Relaxed structures: W2Ni

In W2Ni, every Ni atom was replaced by Co or Pt. Each began in the structure of W2Ni, and the atoms and the lattice relaxed within its symmetry.

W2Ni (Fm-3m), unstable to distortion according to a learned potential, relaxed in r2SCAN (VASP):
{"group": "Fm-3m", "cell": {"a": 5.74}, "sites": [["Ni", "4a", 0, 0, 0], ["W", "8c", 0.25, 0.25, 0.25]]}

W2Ni (Fm-3m), unstable to distortion according to a learned potential, relaxed in LDA (VASP):
{"group": "Fm-3m", "cell": {"a": 5.669}, "sites": [["Ni", "4a", 0, 0, 0], ["W", "8c", 0.25, 0.25, 0.25]]}

W2Ni (Fm-3m), unstable to distortion according to a learned potential, relaxed in r2SCAN+rVV10 (VASP):
{"group": "Fm-3m", "cell": {"a": 5.729}, "sites": [["Ni", "4a", 0, 0, 0], ["W", "8c", 0.25, 0.25, 0.25]]}

W2Pt (Fm-3m), unstable to distortion according to a learned potential, relaxed in PBEsol (GPAW):
{"group": "Fm-3m", "cell": {"a": 6.015}, "sites": [["Pt", "4a", 0, 0, 0], ["W", "8c", 0.25, 0.25, 0.25]]}

W2Pt (Fm-3m), unstable to distortion according to a learned potential, relaxed in LDA (VASP):
{"group": "Fm-3m", "cell": {"a": 5.981}, "sites": [["Pt", "4a", 0, 0, 0], ["W", "8c", 0.25, 0.25, 0.25]]}

W2Pt (Fm-3m), unstable to distortion according to a learned potential, relaxed in r2SCAN+rVV10 (VASP):
{"group": "Fm-3m", "cell": {"a": 6.041}, "sites": [["Pt", "4a", 0, 0, 0], ["W", "8c", 0.25, 0.25, 0.25]]}

W2Pt (Fm-3m), held on the lattice of W2Ni, relaxed in r2SCAN (VASP):
{"group": "Fm-3m", "cell": {"a": 5.74}, "sites": [["Pt", "4a", 0, 0, 0], ["W", "8c", 0.25, 0.25, 0.25]]}

W2Pt (Fm-3m), held on the lattice of W2Ni, relaxed in PBEsol (GPAW):
{"group": "Fm-3m", "cell": {"a": 5.713}, "sites": [["Pt", "4a", 0, 0, 0], ["W", "8c", 0.25, 0.25, 0.25]]}

W2Pt (Fm-3m), held on the lattice of W2Ni, relaxed in LDA (VASP):
{"group": "Fm-3m", "cell": {"a": 5.669}, "sites": [["Pt", "4a", 0, 0, 0], ["W", "8c", 0.25, 0.25, 0.25]]}

W2Pt (Fm-3m), held on the lattice of W2Ni, relaxed in r2SCAN+rVV10 (VASP):
{"group": "Fm-3m", "cell": {"a": 5.729}, "sites": [["Pt", "4a", 0, 0, 0], ["W", "8c", 0.25, 0.25, 0.25]]}
